Relaxed structures: Cs2CuAsBr6

In Cs2CuAsBr6, every Br atom was replaced by Cl or I. Each began in the structure of Cs2CuAsBr6, and the atoms and the lattice relaxed within its symmetry.

Cs2CuAsCl6 (Fm-3m), unstable to distortion according to a learned potential, relaxed in PBE (VASP):
{"group": "Fm-3m", "cell": {"a": 10.267}, "sites": [["As", "4a", 0, 0, 0], ["Cl", "24e", 0, 0, 0.2499], ["Cs", "8c", 0.25, 0.25, 0.25], ["Cu", "4b", 0, 0, 0.5]]}

Cs2CuAsCl6 (Fm-3m), held on the lattice of Cs2CuAsBr6, relaxed in PBE (VASP):
{"group": "Fm-3m", "cell": {"a": 10.825}, "sites": [["As", "4a", 0, 0, 0], ["Cl", "24e", 0, 0, 0.2418], ["Cs", "8c", 0.25, 0.25, 0.25], ["Cu", "4b", 0, 0, 0.5]]}
